Ti2Au2AlGa3 (Fmmm)

Ti2Au2AlGa3 was modelled from TiAuAl2 (P4/mmm) by replacing 75% of the Al by Ga in an ordered pattern.

How was it computed?
VASP relaxed the cell in r2SCAN, with PBE PAW potentials (Al, Ti_sv, Ga_d, Au), a 450 eV cutoff, Gaussian smearing of 0.1 eV. That geometry also served for RPA@r2SCAN (VASP). A copy was also relaxed with the machine-learned potential PET-MAD-S 1.6.

Computing times, on virtual CPUs of a shared Intel Xeon server
Method | k-points | One run
r2SCAN (VASP) | 9×9×9 | not given
r2SCAN (GPAW) | 9×9×9 | 3.2 min on 8 CPUs
MS0 (VASP) | 9×9×9 | not given
RPA@r2SCAN (VASP) | n/a | not given
PET-MAD-S 1.6 | n/a | under 1 s on 1 CPU
One run is the wall time to compute the 8-atom cell from scratch, at fixed geometry with those k-points, plus any analysis of its bands, orbitals and charges, which differs between methods. The RPA's time for a cell covers about twenty starts of its program, on the primitive cell and several k-meshes, which count as one run.

The RPA's numerical error is about 5 meV per atom in a crystal with a clear gap and 15 in one without, or at times three times that, so it doesn't resolve smaller differences. The density of states is a broadened average over interpolated bands, and can be 20% or more from the value at the Fermi level itself. The k-mesh alone can make changes of about 3% in the density of states, so its trend here is hardly resolved.

What does the calculation predict?
Method | Formation energy (eV/atom) | Volume per atom (Å³) | Bulk modulus (GPa) | Density of states within 0.4 eV of E_F (states/eV per atom)
r2SCAN | −0.461 | 15.83 | n/a | 0.46
RPA@r2SCAN | −0.427 | n/a | n/a | n/a
PET-MAD-S 1.6 | −0.443 | 15.75 | 107 | n/a

It has no band gap in r2SCAN, and the states at the Fermi level are mainly Ti d.

What is known of its stability?
At 0 K, PET-MAD-S 1.6 finds no imaginary vibration in a supercell of 64 atoms. In RPA@r2SCAN (VASP), at the r2SCAN geometry, this crystal's energy of mixing from TiAuAl2 and TiAuGa2 in the P4/mmm structure is 12.2 meV/atom.

Where are the atoms?
The crystal is orthorhombic (Fmmm). Its primitive cell in extended XYZ format, in Å:
8
Lattice="4.111 0 3.846 0 4.0059 3.846 -4.111 0 3.846" pbc="T T T"
Ga 0 2.003 1.923
Ga 0 2.003 5.769
Ga 2.055 0 1.923
Al -2.055 0 1.923
Ti 0 0 0
Ti 0 0 3.846
Au -2.055 2.003 3.846
Au 2.055 2.003 3.846